AgCu2AsS4 (I-42m)

The starting structure is a calculated one from the Alexandria database (agm004851965).

The geometry is from r2SCAN (our DFT code, 500 eV cutoff) under symmetry constraints. Single-point runs followed with the hybrid HSE06 (our DFT code).

Computing times, on virtual CPUs of a shared AMD EPYC server
Method | k-points | One run
r2SCAN (our DFT code) | 6×6×6 | 55 s on 1 CPU
SCAN (VASP) | 6×6×6 | not given
HLE17 (VASP) | 6×6×6 | not given
HSE06 (our DFT code) | 3×3×3 | 48 s on 1 CPU
HISS+SOC (our DFT code) | 3×3×3 | 2.8 min on 2 CPUs
One run is the wall time to compute the 8-atom cell from scratch, at fixed geometry with those k-points, plus any analysis of its bands, orbitals and charges, which differs between methods.

The formation energy's elemental references include the S8 molecule. For the thermal conductivity, force constants were fitted to randomly displaced supercells, with k-meshes of their own, for the phonons' Boltzmann equation with three-phonon, four-phonon and isotope scattering. The crystal is perfect, ordered and at its 0 K volume, and conduction and scattering by electrons are left out. With r2SCAN or PBEsol, half of about 90 measured crystals came within a fifth and nine in ten within a factor of 2, not counting the softest and most anharmonic, for which no value is given. Heat that tunnels between modes is added, by Wigner's formula. Where a gap was too narrow for Born charges, long-range dipole forces are left out, which in tests changed a value by up to about 10%. A random alloy can conduct several times less than an ordered one, and tens of times less if its masses differ widely. A learned potential lacks long-range dipole forces, and is typically 10 to 25% from DFT.

The crystal is tetragonal (I-42m). Its primitive cell in POSCAR format:
AgCu2AsS4
1.0
-2.7651 2.7651 5.0869
2.7651 -2.7651 5.0869
2.7651 2.7651 -5.0869
S Cu As Ag
4 2 1 1
Direct
0.1396 0.5926 0
0.4074 0.4074 0.547
0.5926 0.1396 0
0.8604 0.8604 0.453
0.25 0.75 0.5
0.75 0.25 0.5
0.5 0.5 0
0 0 0

Property | Method and value
Band gap (eV) | r2SCAN gives 0.40, HSE06 gives 1.21
Formation energy (eV/atom) | r2SCAN gives −0.261
Volume per atom (Å³) | r2SCAN gives 19.45
Mean lattice thermal conductivity at 300 K (W/(m K)) | r2SCAN gives 1.43

In r2SCAN the valence edge is mainly S p and Cu d. The hybrid HISS+SOC in our DFT code disagrees on the band gap, giving 1.71 eV. Local-orbital PBEsol in the program CP2K disagrees on the band gap, giving 0.00 eV.

At 0 K, r2SCAN finds no imaginary vibration at the zone centre.